Relaxed structures: MgGeO3

The outermost plane of O on both faces of a (110) film of MgGeO3 was replaced by S or Se. The film has 30 atoms in its cell. They relaxed, at the in-plane lattice that an earlier step gave it.

A (110) film of MgGeO3, about 8 Å thick, relaxed in PBEsol:
30
Lattice="6.9451 0 0 0 4.8924 0 0 0 20.3904" pbc="T T F"
O 0.11 4.03 6.481
O 3.363 4.03 6.481
O 1.736 1.127 7.04
Mg 1.736 3.048 7.081
Mg 5.209 3.18 7.064
Ge 0.076 0.496 7.638
Ge 3.396 0.496 7.638
O 5.209 0.011 7.939
O 3.811 2.192 8.288
O 6.606 2.192 8.288
O 0.385 4.87 9.361
O 3.088 4.87 9.361
Mg 5.209 4.145 9.836
O 1.736 2.198 9.861
Ge 0 1.626 10.195
Ge 3.473 1.626 10.195
O 5.209 1.053 10.529
Mg 1.736 3.999 10.554
O 3.858 3.274 11.029
O 6.56 3.274 11.029
O 0.339 1.059 12.102
O 3.134 1.059 12.102
O 1.736 3.241 12.451
Ge 3.549 2.756 12.752
Ge 6.869 2.756 12.752
Mg 1.736 0.072 13.327
Mg 5.209 0.204 13.31
O 5.209 2.124 13.35
O 3.582 4.114 13.909
O 6.835 4.114 13.909

A (110) film of MgGeO3, about 8 Å thick, with S for the outermost O, relaxed in PBEsol:
30
Lattice="6.9451 0 0 0 4.8924 0 0 0 20.4293" pbc="T T F"
S 0.155 4.069 5.907
S 3.318 4.069 5.907
Mg 5.209 3.108 7.045
O 1.736 1.257 7.194
Ge 0.059 0.57 7.587
Ge 3.413 0.57 7.587
Mg 1.736 3.043 7.828
O 5.209 0.002 7.963
O 3.835 2.262 8.392
O 6.583 2.262 8.392
O 0.398 4.88 9.335
O 3.074 4.88 9.335
Mg 5.209 4.064 9.767
O 1.736 2.287 9.852
Ge 0 1.626 10.215
Ge 3.473 1.626 10.215
O 5.209 0.965 10.577
Mg 1.736 4.081 10.662
O 3.871 3.264 11.094
O 6.547 3.264 11.094
O 0.362 0.99 12.037
O 3.11 0.99 12.037
O 1.736 3.25 12.466
Mg 5.209 0.209 12.601
Ge 3.532 2.682 12.842
Ge 6.886 2.682 12.842
O 5.209 1.994 13.235
Mg 1.736 0.144 13.384
S 3.627 4.075 14.522
S 6.791 4.075 14.522

A (110) film of MgGeO3, about 8 Å thick, with Se for the outermost O, relaxed in PBEsol:
30
Lattice="6.9451 0 0 0 4.8924 0 0 0 20.4293" pbc="T T F"
Se 0.13 4.096 5.71
Se 3.343 4.096 5.71
Mg 5.209 3.072 7.051
O 1.736 1.291 7.198
Ge 0.052 0.595 7.562
Ge 3.421 0.595 7.562
Mg 1.736 3.058 7.898
O 5.209 4.879 7.95
O 3.834 2.283 8.404
O 6.583 2.283 8.404
O 0.4 4.884 9.316
O 3.073 4.884 9.316
Mg 5.209 4.047 9.751
O 1.736 2.294 9.872
Ge 0 1.626 10.215
Ge 3.473 1.626 10.215
O 5.209 0.958 10.558
Mg 1.736 4.097 10.679
O 3.872 3.261 11.113
O 6.545 3.261 11.113
O 0.362 0.969 12.026
O 3.111 0.969 12.026
Mg 5.209 0.193 12.531
O 1.736 3.265 12.479
Ge 3.524 2.656 12.867
Ge 6.893 2.656 12.867
O 5.209 1.961 13.231
Mg 1.736 0.179 13.378
Se 3.603 4.048 14.719
Se 6.815 4.048 14.719
